Computed properties of AgAl2Se4 (P-42m)

This crystal was built from AgAl2Te4 (P-42m) by replacing Te by Se.

How was it computed?
The geometry is from r2SCAN (our DFT code, 500 eV cutoff) under symmetry constraints. Values from the hybrid HSE06 (our DFT code) and PBEsol (our DFT code) follow a separate relaxation.

Computing times, on virtual CPUs of a shared Intel Xeon server
Method | k-points | One run
r2SCAN (our DFT code) | 6×6×6 | 93 s on 1 CPU
r2SCAN (VASP) | 6×6×6 | not given
PBEsol (our DFT code) | 6×6×6 | 79 s on 1 CPU
rMS-RPBEl (VASP) | 6×6×6 | not given
r2SCAN+D4 (our DFT code) | 6×6×6 | 2.6 min on 1 CPU
HSE06 (our DFT code) | 5×5×5 | 78 s on 4 CPUs
One run is the wall time to compute the 7-atom cell from scratch, at fixed geometry with those k-points, plus any analysis of its bands, orbitals and charges, which differs between methods.

HSE06 tends to make a metal's bands too wide and its moments too large, so a GGA is often nearer to measurement. The density of states is a broadened average over interpolated bands, and can be 20% or more from the value at the Fermi level itself.

Where are the atoms?
The crystal is tetragonal (P-42m). Its primitive cell in fractional coordinates:
a, b, c = 5.304, 5.304, 6.323 Å; α, β, γ = 90°, 90°, 90°
Al 0.5 0 0.5
Al 0 0.5 0.5
Ag 0 0 0
Se 0.2693 0.2693 0.2639
Se 0.2693 0.7307 0.7361
Se 0.7307 0.7307 0.2639
Se 0.7307 0.2693 0.7361

What is known of its stability?
At 0 K, PBEsol finds no imaginary vibration at the zone centre, though the machine-learned potential MACE-MPA-0 finds a vibration that is very soft or unstable.

What does the calculation predict?
Formation energy (eV/atom): r2SCAN gives −0.715, HSE06 gives −0.682, PBEsol gives −0.559
Volume per atom (Å³): r2SCAN gives 25.41, HSE06 gives 25.57, PBEsol gives 24.47
Bulk modulus (GPa): r2SCAN gives 39, HSE06 gives 36, PBEsol gives 39
Density of states at E_F (states/eV per atom): r2SCAN gives 0.53, HSE06 gives 0.45, PBEsol gives 0.48
Shear modulus (GPa): r2SCAN gives 14, HSE06 gives 13, PBEsol gives 14
Debye temperature from elasticity (K): r2SCAN gives 201, HSE06 gives 193, PBEsol gives 198

It has no band gap in r2SCAN, and the states at the Fermi level are mainly Se p. It has none in HSE06 either.